Relaxed structures: IrCo7

Films of IrCo7 with (11-20) faces were cut to different thicknesses. Each has the bulk's composition, and bare surfaces. Indices refer to the conventional cell of the ordered crystal (R-3m). On the cubic axes of the simpler crystal in which Co and Ir aren't told apart, (11-20) is of the type {110}. The in-plane lattice was held at the bulk's, and all atoms relaxed.

IrCo7 (R-3m), spin-polarized, relaxed in r2SCAN:
{"group": "R-3m", "cell": {"a": 2.554, "c": 48.968}, "sites": [["Co", "3a", 0, 0, 0], ["Co", "6c", 0, 0, 0.1224], ["Co", "6c", 0, 0, 0.2515], ["Co", "6c", 0, 0, 0.3742], ["Ir", "3b", 0, 0, 0.5]]}

The (11-20) surface of IrCo7 (R-3m), 3.8 Å film, spin-polarized, relaxed in PBEsol:
24
Lattice="16.1203 0 0 -0.3963 4.3601 0 0 0 15.5277" pbc="T T F"
Ir 8.06 0 6.512
Co 3.878 1.087 6.649
Co 10.034 1.627 6.623
Co 5.69 2.733 6.623
Co 11.846 3.273 6.649
Co 14.081 0.544 6.657
Co -0.198 2.18 6.654
Co 1.642 3.816 6.657
Co 0 0 7.764
Co 5.9 0.57 7.764
Co 12.031 1.099 7.764
Co 1.843 1.644 7.764
Ir 7.862 2.18 7.764
Co 13.881 2.716 7.764
Co 3.693 3.262 7.764
Co 9.824 3.79 7.764
Co 14.081 0.544 8.871
Co 3.878 1.087 8.879
Co 10.034 1.627 8.905
Co -0.198 2.18 8.874
Co 5.69 2.733 8.905
Co 11.846 3.273 8.879
Co 1.642 3.816 8.871
Ir 8.06 0 9.016

The (11-20) surface of IrCo7 (R-3m), 5.1 Å film, spin-polarized, relaxed in PBEsol:
32
Lattice="16.1203 0 0 -0.3963 4.3601 0 0 0 16.7916" pbc="T T F"
Ir 8.06 0 6.49
Co 10.058 1.635 6.641
Co 5.666 2.725 6.641
Co 14.079 0.55 6.718
Co 3.888 1.07 6.718
Co -0.198 2.18 6.714
Co 11.836 3.29 6.718
Co 1.645 3.81 6.718
Ir 7.862 2.18 7.544
Co 0 0 7.732
Co 5.924 0.537 7.719
Co 12.041 1.109 7.74
Co 1.84 1.629 7.725
Co 13.884 2.731 7.725
Co 3.683 3.251 7.74
Co 9.8 3.823 7.719
Co 14.083 0.551 9.067
Co 3.881 1.071 9.052
Co 9.998 1.643 9.073
Co -0.198 2.18 9.059
Co 5.726 2.717 9.073
Co 11.843 3.289 9.052
Co 1.641 3.809 9.067
Ir 8.06 0 9.248
Co 0 0 10.078
Co 12.035 1.11 10.073
Co 1.843 1.63 10.073
Co 13.881 2.73 10.073
Co 3.689 3.25 10.073
Co 5.864 0.545 10.151
Co 9.86 3.815 10.151
Ir 7.862 2.18 10.301

The (11-20) surface of IrCo7 (R-3m), 5.1 Å film, spin-polarized, relaxed in r2SCAN (doubtful: the cells may be in different spin or electronic states, so their differences needn't come from the stated change):
32
Lattice="16.3887 0.0091 0 -0.4005 4.4057 0 0 0 16.7916" pbc="T T F"
Ir 8.194 0.005 6.419
Co 14.32 0.499 6.732
Co 3.95 1.1 6.747
Co 10.185 1.669 6.675
Co -0.2 2.203 6.728
Co 5.803 2.745 6.675
Co 12.039 3.315 6.747
Co 1.668 3.916 6.732
Co 0 0 7.69
Co 6.024 0.516 7.684
Co 12.234 1.11 7.726
Co 1.895 1.733 7.732
Ir 7.994 2.207 7.673
Co 14.093 2.682 7.732
Co 3.754 3.305 7.726
Co 9.964 3.899 7.684
Ir 8.194 0.005 9.119
Co 14.293 0.479 9.06
Co 3.955 1.102 9.065
Co 10.165 1.696 9.107
Co -0.2 2.203 9.101
Co 5.823 2.718 9.107
Co 12.033 3.313 9.065
Co 1.695 3.936 9.06
Co 12.239 1.112 10.045
Co 3.749 3.302 10.045
Co 0 0 10.063
Co 6.003 0.542 10.116
Co 1.869 1.713 10.06
Co 14.12 2.702 10.06
Co 9.985 3.872 10.116
Ir 7.994 2.207 10.373

The (11-20) surface of IrCo7 (R-3m), 6.3 Å film, spin-polarized, relaxed in PBEsol:
40
Lattice="16.1203 0 0 -0.3963 4.3601 0 0 0 18.0554" pbc="T T F"
Ir 8.06 0 6.456
Co 10.061 1.643 6.64
Co 5.663 2.717 6.64
Co 14.083 0.562 6.717
Co 3.859 1.068 6.706
Co -0.198 2.18 6.713
Co 11.865 3.292 6.706
Co 1.641 3.798 6.717
Ir 7.862 2.18 7.621
Co 5.894 0.539 7.72
Co 9.83 3.822 7.72
Co 0 0 7.766
Co 12.042 1.112 7.774
Co 1.839 1.624 7.774
Co 13.885 2.736 7.774
Co 3.682 3.248 7.774
Ir 8.06 0 9.028
Co 14.092 0.552 9.028
Co 3.894 1.064 9.028
Co 10.028 1.663 9.028
Co -0.198 2.18 9.028
Co 5.696 2.697 9.028
Co 11.83 3.296 9.028
Co 1.631 3.808 9.028
Co 0 0 10.289
Co 5.894 0.539 10.336
Co 12.042 1.112 10.281
Co 1.839 1.624 10.281
Co 13.885 2.736 10.281
Co 3.682 3.248 10.281
Co 9.83 3.822 10.336
Ir 7.862 2.18 10.435
Co 14.083 0.562 11.339
Co 3.859 1.068 11.35
Co -0.198 2.18 11.342
Co 11.865 3.292 11.35
Co 1.641 3.798 11.339
Co 10.061 1.643 11.415
Co 5.663 2.717 11.415
Ir 8.06 0 11.599

The (11-20) surface of IrCo7 (R-3m), 6.3 Å film, spin-polarized, relaxed in r2SCAN (doubtful: the cells may be in different spin or electronic states, so their differences needn't come from the stated change):
40
Lattice="16.3887 0.0091 0 -0.4005 4.4057 0 0 0 18.0554" pbc="T T F"
Ir 8.194 0.005 6.45
Co 10.23 1.663 6.64
Co 5.758 2.752 6.64
Co 14.322 0.577 6.724
Co 3.927 1.072 6.722
Co -0.2 2.203 6.724
Co 12.061 3.343 6.722
Co 1.666 3.838 6.724
Ir 7.994 2.207 7.623
Co 6.007 0.558 7.728
Co 9.981 3.856 7.728
Co 0 0 7.761
Co 12.242 1.129 7.777
Co 1.878 1.653 7.782
Co 14.11 2.761 7.782
Co 3.746 3.286 7.777
Ir 8.194 0.005 9.028
Co 14.331 0.564 9.028
Co 3.937 1.071 9.028
Co 10.209 1.684 9.028
Co -0.2 2.203 9.028
Co 5.779 2.731 9.028
Co 12.051 3.344 9.028
Co 1.657 3.851 9.028
Co 0 0 10.295
Co 6.007 0.558 10.327
Co 12.242 1.129 10.278
Co 1.878 1.653 10.273
Co 14.11 2.761 10.273
Co 3.746 3.286 10.278
Co 9.981 3.856 10.327
Ir 7.994 2.207 10.432
Co 14.322 0.577 11.331
Co 3.927 1.072 11.333
Co -0.2 2.203 11.332
Co 12.061 3.343 11.333
Co 1.666 3.838 11.331
Co 10.23 1.663 11.415
Co 5.758 2.752 11.415
Ir 8.194 0.005 11.606
